Trigonal In2PCl from first principles

In2PCl was modelled from Ga2PBr (R3m; itself made from GaS by substitution) by replacing Ga by In, then replacing Br by Cl.

PBE+D3(BJ): plane-wave DFT (VASP), gave the structure
PET-OMAD-S+D3(BJ): machine-learned potential, relaxed for itself
r2SCAN+D3(BJ): meta-GGA DFT (VASP), at the PBE+D3(BJ) geometry
LDA: plane-wave DFT (GPAW), at the PBE+D3(BJ) geometry

Computing times, on virtual CPUs of a shared server
Method | k-points | One run
PBE+D3(BJ) (VASP) | 8×8×8 | not given
LDA (GPAW) | 8×8×8 | 3.4 min on 2 CPUs
r2SCAN+D3(BJ) (VASP) | 8×8×8 | not given
PET-OMAD-S+D3(BJ) | n/a | under 1 s on 1 CPU
One run is the wall time to compute the 4-atom cell from scratch, at fixed geometry with those k-points, plus any analysis of its bands, orbitals and charges, which differs between methods.

A machine-learned potential finds that this structure, once disturbed, distorts and gains at least 158 meV per atom. The formation energy's elemental references include orthorhombic P.

The crystal is trigonal, R3m (No. 160, hexagonal axes), with a = 4.216 Å, c = 23.958 Å. Its sites are P 3a (0, 0, 0.7628); In 3a (0, 0, 0.0723), 3a (0, 0, 0.9447); Cl 3a (0, 0, 0.2202).

Property | Method and value
Band gap (eV) | PBE+D3(BJ) gives 1.22, r2SCAN+D3(BJ) gives 1.44, LDA gives 1.09
Formation energy (eV/atom) | PBE+D3(BJ) gives −0.269, PET-OMAD-S+D3(BJ) gives −0.198
Volume per atom (Å³) | PBE+D3(BJ) gives 30.74, PET-OMAD-S+D3(BJ) gives 28.41
Bulk modulus (GPa) | PET-OMAD-S+D3(BJ) gives 26
Harmonic-mean electron mass (m_e) | PBE+D3(BJ) gives 0.203

In PBE+D3(BJ) the gap is nearly direct.

At 0 K, PET-OMAD-S+D3(BJ) finds it unstable, with imaginary vibration in a supercell of 16 atoms (down to 45i cm⁻¹).